Computed properties of MoWVSnS8 (Cm)

MoWVSnS8 was derived from W2VSnS8 (Imm2; itself made from WS2 by substitution) by replacing 50% of the W by Mo in an ordered pattern.

Our DFT code relaxed the cell in r2SCAN+D3(BJ), with our DFT code's soft PAW datasets, plane waves to 500 eV, Gaussian smearing of 0.1 eV. That geometry also served for the hybrid HSE06+D3(BJ) (our DFT code).

Computing times, on virtual CPUs of a shared AMD EPYC server
Method | k-points | One run
r2SCAN+D3(BJ) (our DFT code) | 9×9×9 | 2.9 min on 8 CPUs
r2SCAN+D3(BJ) (VASP) | 9×9×9 | not given
r2SCAN (our DFT code) | 9×9×9 | 3 min on 4 CPUs
HSEsol (our DFT code) | 9×9×9 | 5.2 min on 16 CPUs
HSE06+D3(BJ) (our DFT code) | 9×9×9 | 6.1 min on 16 CPUs
PBEsol+DMFT (w2dynamics) | 10×6×10 | not given
One run is the wall time to compute the 12-atom cell from scratch, at fixed geometry with those k-points, plus any analysis of its bands, orbitals and charges, which differs between methods. DMFT's k-points and times are for primitive cells, which can have fewer atoms, and one run covers its bands and all the iterations of its loop.

r2SCAN+D3(BJ) tends to overstate a metal's moments. The formation energy's elemental references include the S8 molecule. HSE06+D3(BJ) tends to make a metal's bands too wide and its moments too large, so a GGA is often nearer to measurement. The density of states is a broadened average over interpolated bands, and can be 20% or more from the value at the Fermi level itself. The spins were started parallel, and another order may lie lower.

data_MoWVSnS8
_symmetry_space_group_name_H-M 'Cm'
_symmetry_Int_Tables_number 8
_cell_length_a 25.056
_cell_length_b 3.268
_cell_length_c 5.705
_cell_angle_alpha 90
_cell_angle_beta 103.11
_cell_angle_gamma 90
loop_
_atom_site_label
_atom_site_fract_x
_atom_site_fract_y
_atom_site_fract_z
S1 0.3122 0 0.9776
S2 0.0625 0 0.3741
S3 0.1876 0 0.8522
S4 0.9374 0 0.2495
S5 0.8123 0 0.479
S6 0.5653 0 0.9199
S7 0.688 0 0.3562
S8 0.4347 0 0.7892
V1 0.4999 0 0.1688
Sn1 0.0001 0 0.6669
Mo1 0.7499 0 0.0817
W1 0.2502 0 0.585

Property | Method and value
Formation energy (eV/atom) | r2SCAN+D3(BJ) gives −0.765
Spin moment per atom (μB) | r2SCAN+D3(BJ) gives 0.10, HSE06+D3(BJ) gives 0.09
Volume per atom (Å³) | r2SCAN+D3(BJ) gives 18.96
Density of states within 0.4 eV of E_F (states/eV per atom) | r2SCAN+D3(BJ) gives 0.21, HSE06+D3(BJ) gives 0.14

It has no band gap in r2SCAN+D3(BJ), and the states at the Fermi level are mainly S p and V d. It has none in HSEsol or HSE06+D3(BJ) either. r2SCAN-L in the program VASP has no result, as it failed a test of convergence. Dynamical mean-field theory (PBEsol+DMFT in w2dynamics; U = 3.2 eV and J = 0.53 eV on Mo d; U = 4.9 eV and J = 0.64 eV on V d; a static U of 3 eV on S p) describes the paramagnet at 600 K. Such results depend on U and J, and some true Mott insulators stay metals. The paramagnet is a metal whose quasiparticles are damped, so its mass enhancement is rough. It has a mass enhancement of 2.0 and unscreened d moments of up to 0.9 μB.